Relaxed structures: CsLaZnTe3

In CsLaZnTe3, a fraction x of the La atoms was replaced by Y. Every composition used one cell of 12 atoms with 2 of these sites, and the atoms and the lattice relaxed.

CsYZnTe3 (Cmcm), relaxed in PBE:
{"group": "Cmcm", "cell": {"a": 4.44, "b": 17.325, "c": 11.741}, "sites": [["Cs", "4c", 0, 0.2521, 0.75], ["Te", "4c", 0, 0.0603, 0.25], ["Te", "8f", 0, 0.382, 0.0591], ["Y", "4a", 0, 0, 0], ["Zn", "4c", 0, 0.4648, 0.25]]}
